Relaxed structures: Ca2Ir4NiP3

In Ca2Ir4NiP3, one Ir atom in 12 (site 3 of 3) was replaced by Mn or Cu. All runs used one cell of 30 atoms, in which the atoms and the lattice relaxed.

Ca2Ir4NiP3 (P-4m2), relaxed in r2SCAN:
{"group": "P-4m2", "cell": {"a": 4.065, "c": 9.639}, "sites": [["Ca", "2g", 0, 0.5, 0.7581], ["Ir", "1c", 0.5, 0.5, 0.5], ["Ir", "1d", 0, 0, 0.5], ["Ir", "2g", 0, 0.5, 0.1289], ["Ni", "1a", 0, 0, 0], ["P", "1b", 0.5, 0.5, 0], ["P", "2g", 0, 0.5, 0.3626]]}

Mn substituting for Ir (site 3 of 3) in Ca2Ir4NiP3 (P-4m2), 1 in 12, spin-polarized, relaxed in r2SCAN:
30
Lattice="4.0306 4.0765 0 -8.0634 4.0787 0 0 0 9.6765" pbc="T T T"
P -1.984 2.042 0.056
P 1.983 2.035 0.056
Ir -6.053 4.059 1.247
Ir -2.011 4.096 1.247
Ir 2.015 4.077 1.261
Ca -4.039 6.126 2.317
Ca 0.006 6.106 2.317
Ca 0 2.039 2.388
P -6.037 4.07 3.495
P -2.027 4.086 3.495
P 2.015 4.077 3.502
Ir -4.032 4.078 4.831
Ir -0.008 4.085 4.822
Ir -4.026 8.148 4.822
Ir -2.034 2.041 4.869
Ir -6.03 6.115 4.869
Ir -2.017 6.116 4.863
P 0 2.039 6.079
P -4.023 6.12 6.183
P -0.011 6.113 6.183
Ca -6.03 4.048 7.345
Ca -2.034 4.108 7.345
Ca 2.015 4.077 7.319
Mn 0 2.039 8.437
Ir -4.073 6.146 8.446
Ir 0.039 6.087 8.446
Ni -0.005 0.131 9.627
Ni 0.005 3.946 9.627
Ni -4.032 4.078 9.67
P -2.017 6.116 9.662

Mn substituting for Ir (site 3 of 3) in Ca2Ir4NiP3 (P-4m2), 1 in 12, spin-polarized, relaxed in PBEsol (doubtful: it relaxed to a cell whose proportions differ from the given one's by over 8%):
30
Lattice="4.0199 4.0302 0 -8.043 4.0335 0 0 0 9.6008" pbc="T T T"
Ir -6.038 4.028 1.234
Ir -2.006 4.037 1.234
Ir 2.009 4.031 1.233
Ca 0.01 6.03 2.302
Ca -4.035 6.065 2.302
Ca -0.001 2.016 2.354
P -6.03 4.032 3.482
P -2.014 4.033 3.482
P 2.009 4.031 3.483
Ir 0.003 0.004 4.803
Ir -2.01 2.017 4.813
Ir 2.008 2.015 4.813
Ir -4.022 4.032 4.807
Ir -0.005 4.028 4.803
Ir -2.012 6.048 4.818
P 0 6.036 6.126
P -4.024 6.059 6.126
P -0.001 2.016 6.159
Ca -6.015 4.027 7.288
Ca -2.029 4.037 7.288
Ca 2.009 4.031 7.27
Mn -0.001 2.016 8.38
Ir 0.023 6.006 8.389
Ir -4.047 6.089 8.389
Ni 0 0.156 9.537
Ni -0.001 3.875 9.537
P -1.943 2.015 9.588
P 1.942 2.016 9.588
Ni -4.022 4.032 9.59
P -2.012 6.048 9.595

Cu substituting for Ir (site 3 of 3) in Ca2Ir4NiP3 (P-4m2), 1 in 12, relaxed in r2SCAN:
30
Lattice="4.014 4.0331 0 -8.033 4.0382 0 0 0 9.7387" pbc="T T T"
P -1.842 2.015 0.03
P 1.84 2.02 0.03
Ni -4.017 4.036 0.002
Ir -6.014 4.015 1.281
Ir 2.006 4.034 1.287
Ir -2.021 4.058 1.281
Ca 0.017 6.012 2.286
Ca -4.038 6.094 2.286
Ca -0.001 2.017 2.478
P -5.983 4.003 3.532
P 2.006 4.034 3.517
P -2.052 4.07 3.532
Ir -0.014 4.07 4.837
Ir -4.007 8.036 4.837
Ir -2.055 2.023 4.88
Ir -4.017 4.036 4.932
Ir -5.98 6.05 4.88
Ir -2.01 6.053 4.949
P -0.001 2.017 5.957
P -0.021 6.047 6.302
P -4 6.06 6.302
Ca -5.999 4.01 7.444
Ca 2.006 4.034 7.376
Ca -2.036 4.063 7.444
Cu -0.001 2.017 8.083
Ir 0.09 5.936 8.581
Ir -4.111 6.17 8.581
Ni 0.012 0.444 9.72
Ni -0.013 3.591 9.72
P -2.01 6.053 9.712

Cu substituting for Ir (site 3 of 3) in Ca2Ir4NiP3 (P-4m2), 1 in 12, relaxed in PBEsol (doubtful: it relaxed to a cell whose proportions differ from the given one's by over 8%):
30
Lattice="3.9923 4.0058 0 -7.9894 4.0106 0 0 0 9.7199" pbc="T T T"
P -1.82 2.005 0.027
P 1.818 2.003 0.027
Ir -5.977 3.987 1.282
Ir -2.014 4.031 1.282
Ir 1.995 4.007 1.278
Ca 0.019 5.971 2.28
Ca -4.018 6.053 2.28
Ca -0.001 2.004 2.47
P -5.95 3.976 3.531
P -2.041 4.042 3.531
P 1.995 4.007 3.509
Ir -0.013 4.045 4.83
Ir -3.985 7.978 4.83
Ir -2.044 2.011 4.864
Ir -3.995 4.009 4.93
Ir -5.947 6.007 4.864
Ir -1.999 6.012 4.94
P -0.001 2.004 5.952
P -3.981 6.021 6.294
P -0.017 6.003 6.294
Ca -5.963 3.985 7.431
Ca -2.028 4.033 7.431
Ca 1.995 4.007 7.357
Cu -0.001 2.004 8.065
Ir 0.092 5.886 8.572
Ir -4.091 6.137 8.572
Ni 0.015 0.43 9.697
Ni -0.016 3.578 9.697
Ni -3.995 4.009 9.714
P -1.999 6.012 9.692
